Relaxed structures: Sc4Au2CuGa

In Sc4Au2CuGa, one Ga atom in 4 was replaced by Zn or Sn. All runs used one cell of 32 atoms, in which the atoms and the lattice relaxed.

Sc4Au2CuGa (R-3m), relaxed in PBEsol:
{"group": "R-3m", "cell": {"a": 4.692, "c": 22.976}, "sites": [["Au", "6c", 0, 0, 0.2483], ["Cu", "3a", 0, 0, 0], ["Ga", "3b", 0, 0, 0.5], ["Sc", "6c", 0, 0, 0.1224], ["Sc", "6c", 0, 0, 0.3728]]}

Sc4Au2CuGa (R-3m), relaxed in r2SCAN+D3(BJ)-ATM+SOC:
{"group": "R-3m", "cell": {"a": 4.704, "c": 23.052}, "sites": [["Au", "6c", 0, 0, 0.2495], ["Cu", "3a", 0, 0, 0], ["Ga", "3b", 0, 0, 0.5], ["Sc", "6c", 0, 0, 0.1227], ["Sc", "6c", 0, 0, 0.373]]}

Sc4Au2CuGa (R-3m), relaxed in HSE06:
{"group": "R-3m", "cell": {"a": 4.745, "c": 23.26}, "sites": [["Au", "6c", 0, 0, 0.2496], ["Cu", "3a", 0, 0, 0], ["Ga", "3b", 0, 0, 0.5], ["Sc", "6c", 0, 0, 0.1231], ["Sc", "6c", 0, 0, 0.3733]]}

Sc4Au2CuGa (R-3m), relaxed in HISS:
{"group": "R-3m", "cell": {"a": 4.741, "c": 23.248}, "sites": [["Au", "6c", 0, 0, 0.2502], ["Cu", "3a", 0, 0, 0], ["Ga", "3b", 0, 0, 0.5], ["Sc", "6c", 0, 0, 0.1233], ["Sc", "6c", 0, 0, 0.3736]]}

Zn substituting for Ga in Sc4Au2CuGa (R-3m), 1 in 4, relaxed in r2SCAN:
{"group": "R-3m", "cell": {"a": 9.455, "c": 23.148}, "sites": [["Au", "6c", 0, 0, 0.2506], ["Au", "18h", 0.004, 0.502, 0.7486], ["Cu", "3b", 0, 0, 0.5], ["Cu", "9d", 0, 0.5, 0.5], ["Ga", "9e", 0, 0.5, 0], ["Sc", "6c", 0, 0, 0.1269], ["Sc", "6c", 0, 0, 0.3776], ["Sc", "18h", 0.0004, 0.5002, 0.6228], ["Sc", "18h", 0.0011, 0.5005, 0.1271], ["Zn", "3a", 0, 0, 0]]}

Zn substituting for Ga in Sc4Au2CuGa (R-3m), 1 in 4, relaxed in PBEsol:
{"group": "R-3m", "cell": {"a": 9.38, "c": 22.959}, "sites": [["Au", "6c", 0, 0, 0.252], ["Au", "18h", 0.0027, 0.5013, 0.7478], ["Cu", "3b", 0, 0, 0.5], ["Cu", "9d", 0, 0.5, 0.5], ["Ga", "9e", 0, 0.5, 0], ["Sc", "6c", 0, 0, 0.1271], ["Sc", "6c", 0, 0, 0.3779], ["Sc", "18h", 0.0006, 0.5003, 0.1273], ["Sc", "18h", 0.0007, 0.5003, 0.6225], ["Zn", "3a", 0, 0, 0]]}

Zn substituting for Ga in Sc4Au2CuGa (R-3m), 1 in 4, relaxed in r2SCAN+D3(BJ)-ATM+SOC:
{"group": "R-3m", "cell": {"a": 9.405, "c": 23.021}, "sites": [["Au", "6c", 0, 0, 0.2508], ["Au", "18h", 0.0038, 0.5019, 0.7485], ["Cu", "3b", 0, 0, 0.5], ["Cu", "9d", 0, 0.5, 0.5], ["Ga", "9e", 0, 0.5, 0], ["Sc", "6c", 0, 0, 0.1269], ["Sc", "6c", 0, 0, 0.3777], ["Sc", "18h", 0.0005, 0.5003, 0.6228], ["Sc", "18h", 0.001, 0.5005, 0.1271], ["Zn", "3a", 0, 0, 0]]}

Zn substituting for Ga in Sc4Au2CuGa (R-3m), 1 in 4, relaxed in HSE06:
{"group": "R-3m", "cell": {"a": 9.489, "c": 23.236}, "sites": [["Au", "6c", 0, 0, 0.2504], ["Au", "18h", 0.0034, 0.5017, 0.7486], ["Cu", "3b", 0, 0, 0.5], ["Cu", "9d", 0, 0.5, 0.5], ["Ga", "9e", 0, 0.5, 0], ["Sc", "6c", 0, 0, 0.1266], ["Sc", "6c", 0, 0, 0.3773], ["Sc", "18h", 0.0004, 0.5002, 0.6231], ["Sc", "18h", 0.0012, 0.5006, 0.1268], ["Zn", "3a", 0, 0, 0]]}

Zn substituting for Ga in Sc4Au2CuGa (R-3m), 1 in 4, relaxed in HISS:
{"group": "R-3m", "cell": {"a": 9.481, "c": 23.22}, "sites": [["Au", "6c", 0, 0, 0.2497], ["Au", "18h", 0.0035, 0.5017, 0.749], ["Cu", "3b", 0, 0, 0.5], ["Cu", "9d", 0, 0.5, 0.5], ["Ga", "9e", 0, 0.5, 0], ["Sc", "6c", 0, 0, 0.1264], ["Sc", "6c", 0, 0, 0.377], ["Sc", "18h", 0.0002, 0.5001, 0.6234], ["Sc", "18h", 0.0013, 0.5006, 0.1266], ["Zn", "3a", 0, 0, 0]]}

Sn substituting for Ga in Sc4Au2CuGa (R-3m), 1 in 4, relaxed in r2SCAN:
{"group": "R-3m", "cell": {"a": 9.495, "c": 23.312}, "sites": [["Au", "6c", 0, 0, 0.2498], ["Au", "18h", 0.0034, 0.5017, 0.2489], ["Cu", "3b", 0, 0, 0.5], ["Cu", "9d", 0, 0.5, 0.5], ["Ga", "9e", 0, 0.5, 0], ["Sc", "6c", 0, 0, 0.1293], ["Sc", "6c", 0, 0, 0.3775], ["Sc", "18h", 0.0013, 0.5006, 0.127], ["Sc", "18h", 0.007, 0.5035, 0.3782], ["Sn", "3a", 0, 0, 0]]}

Sn substituting for Ga in Sc4Au2CuGa (R-3m), 1 in 4, relaxed in PBEsol:
{"group": "R-3m", "cell": {"a": 9.423, "c": 23.068}, "sites": [["Au", "6c", 0, 0, 0.2515], ["Au", "18h", 0.0027, 0.5013, 0.251], ["Cu", "3b", 0, 0, 0.5], ["Cu", "9d", 0, 0.5, 0.5], ["Ga", "9e", 0, 0.5, 0], ["Sc", "6c", 0, 0, 0.1297], ["Sc", "6c", 0, 0, 0.3779], ["Sc", "18h", 0.0015, 0.5007, 0.1273], ["Sc", "18h", 0.0067, 0.5034, 0.3786], ["Sn", "3a", 0, 0, 0]]}

Sn substituting for Ga in Sc4Au2CuGa (R-3m), 1 in 4, relaxed in r2SCAN+D3(BJ)-ATM+SOC:
{"group": "R-3m", "cell": {"a": 9.445, "c": 23.181}, "sites": [["Au", "6c", 0, 0, 0.25], ["Au", "18h", 0.0036, 0.5018, 0.7492], ["Cu", "3a", 0, 0, 0], ["Cu", "9e", 0, 0.5, 0], ["Ga", "9d", 0, 0.5, 0.5], ["Sc", "6c", 0, 0, 0.1225], ["Sc", "6c", 0, 0, 0.3707], ["Sc", "18h", 0.0012, 0.5006, 0.627], ["Sc", "18h", 0.0068, 0.5034, 0.8782], ["Sn", "3b", 0, 0, 0.5]]}

Sn substituting for Ga in Sc4Au2CuGa (R-3m), 1 in 4, relaxed in HSE06:
{"group": "R-3m", "cell": {"a": 9.527, "c": 23.38}, "sites": [["Au", "6c", 0, 0, 0.25], ["Au", "18h", 0.0033, 0.5017, 0.2492], ["Cu", "3b", 0, 0, 0.5], ["Cu", "9d", 0, 0.5, 0.5], ["Ga", "9e", 0, 0.5, 0], ["Sc", "6c", 0, 0, 0.129], ["Sc", "6c", 0, 0, 0.3772], ["Sc", "18h", 0.0011, 0.5006, 0.1268], ["Sc", "18h", 0.0067, 0.5033, 0.3779], ["Sn", "3a", 0, 0, 0]]}

Sn substituting for Ga in Sc4Au2CuGa (R-3m), 1 in 4, relaxed in HISS:
{"group": "R-3m", "cell": {"a": 9.518, "c": 23.375}, "sites": [["Au", "6c", 0, 0, 0.2505], ["Au", "18h", 0.0031, 0.5015, 0.7486], ["Cu", "3a", 0, 0, 0], ["Cu", "9e", 0, 0.5, 0], ["Ga", "9d", 0, 0.5, 0.5], ["Sc", "6c", 0, 0, 0.123], ["Sc", "6c", 0, 0, 0.3712], ["Sc", "18h", 0.001, 0.5005, 0.6266], ["Sc", "18h", 0.0068, 0.5034, 0.8777], ["Sn", "3b", 0, 0, 0.5]]}
